Relaxed structures: GaAl2As3

One point defect at a time was put into GaAl2As3: Al vacancy (site 2 of 2); As vacancy (next to 1 Al and 3 Ga). The perfect cell has 24 atoms. Its lattice was held, and the atoms relaxed.

A neutral Al vacancy (site 2 of 2) in GaAl2As3 (P3m1), 24-atom cell, relaxed in PBEsol (GPAW):
{"group": "P3m1", "cell": {"a": 8.044, "c": 9.846}, "sites": [["Al", "1b", "1/3", "2/3", 0.9956], ["Al", "3d", 0.3307, 0.1653, 0.008], ["Al", "3d", 0.5018, 0.0036, 0.3309], ["As", "1a", 0, 0, 0.5508], ["As", "1b", "1/3", "2/3", 0.2495], ["As", "1c", "2/3", "1/3", 0.9231], ["As", "3d", 0.0011, 0.5005, 0.5832], ["As", "3d", 0.1647, 0.3295, 0.9159], ["As", "3d", 0.3091, 0.1545, 0.2601], ["Ga", "1c", "2/3", "1/3", 0.6696], ["Ga", "3d", 0.161, 0.3219, 0.6614]]}

A neutral As vacancy (next to 1 Al and 3 Ga) in GaAl2As3 (P3m1), 24-atom cell, relaxed in PBEsol (GPAW):
23
Lattice="8.0436 0 0 -4.0218 6.966 0 0 0 9.846" pbc="T T T"
Al -0.017 0.046 0.031
Al 1.971 3.423 0.074
Al 6.041 3.422 0.068
As 4.009 0.017 2.425
As 4.003 6.913 2.532
As -1.916 3.358 2.572
As 1.867 3.351 2.578
Al -1.996 5.724 3.238
Al 1.964 5.716 3.242
Al 4 2.348 3.303
Al -0.032 2.117 3.783
As -2.095 5.82 5.721
As 2.068 5.821 5.721
As 4.01 2.269 5.756
Ga 1.75 1.312 6.319
Ga 6.289 1.32 6.284
Ga 4.007 4.558 6.649
Ga -0.012 5.063 6.704
As 1.941 1.185 8.889
As 6.081 1.19 8.868
As -0.015 4.663 9.103
As 4.005 4.629 9.163
Al 4.015 0.097 9.751
